Crystal record: CoAg4 (I4/mmm)

This crystal was modelled from CoPd4 (I4/mmm) by replacing Pd by Ag.

Method
r2SCAN: meta-GGA DFT (our DFT code), gave the structure
HSE06: hybrid DFT (our DFT code), relaxed for itself
PBEsol: plane-wave DFT (our DFT code), relaxed for itself

Computing times, on virtual CPUs of a shared AMD EPYC server
Method | k-points | One run
r2SCAN (our DFT code) | 14×14×14 | 2 min on 2 CPUs
PBEsol (our DFT code) | 14×14×14 | 2.3 min on 1 CPU
r2SCAN-L (VASP) | 14×14×14 | not given
r2SCAN+rVV10 (our DFT code) | 14×14×14 | 76 s on 2 CPUs
HSEsol (our DFT code) | 11×11×11 | 55 s on 16 CPUs
HSE06 (our DFT code) | 11×11×11 | 56 s on 16 CPUs
PBEsol+DMFT (w2dynamics) | 12×12×12 | not given
One run is the wall time to compute the 5-atom cell from scratch, at fixed geometry with those k-points, plus any analysis of its bands, orbitals and charges, which differs between methods. DMFT's k-points and times are for primitive cells, which can have fewer atoms, and one run covers its bands and all the iterations of its loop.

A machine-learned potential finds that this structure, once disturbed, distorts and gains at least 13 meV per atom. r2SCAN tends to overstate a metal's moments. HSE06 tends to make a metal's bands too wide and its moments too large, so a GGA is often nearer to measurement. The density of states is a broadened average over interpolated bands, and can be 20% or more from the value at the Fermi level itself. The spins were started parallel, and another order may lie lower.

Structure
Tetragonal, I4/mmm (No. 139), with a = 2.817 Å, c = 20.350 Å
Co 2a (0, 0, 0)
Ag 4e (0, 0, 0.1977), 4e (0, 0, 0.4077)

Properties
Property | Method and value
Formation energy (eV/atom) | r2SCAN gives 0.200, HSE06 gives 0.080, PBEsol gives 0.219
Spin moment per atom (μB) | r2SCAN gives 0.39, HSE06 gives 0.46, PBEsol gives 0.34
Volume per atom (Å³) | r2SCAN gives 16.15, HSE06 gives 16.80, PBEsol gives 15.45
Bulk modulus (GPa) | PBEsol gives 133
Density of states at E_F (states/eV per atom) | r2SCAN gives 0.41, HSE06 gives 0.28, PBEsol gives 0.78
Shear modulus (GPa) | PBEsol gives 44

It has no band gap in r2SCAN. It has none in HSEsol or HSE06 either. The machine-learned potential MACE-MPA-0 disagrees on the bulk modulus, giving 95 GPa. Dynamical mean-field theory (PBEsol+DMFT in w2dynamics; U = 7.3 eV and J = 0.88 eV on Co d) describes the paramagnet at 600 K. Such results depend on U and J. The paramagnet is a bad metal, in which d electrons of Co scatter too strongly to form quasiparticles, so it has no mass enhancement. It has unscreened d moments of up to 1.9 μB.

Stability
At 0 K, r2SCAN finds no imaginary vibration at the zone centre, though the machine-learned potential MACE-MPA-0 finds it unstable, with imaginary vibration in a supercell of 80 atoms (down to 100i cm⁻¹). In r2SCAN it is unstable against its elements.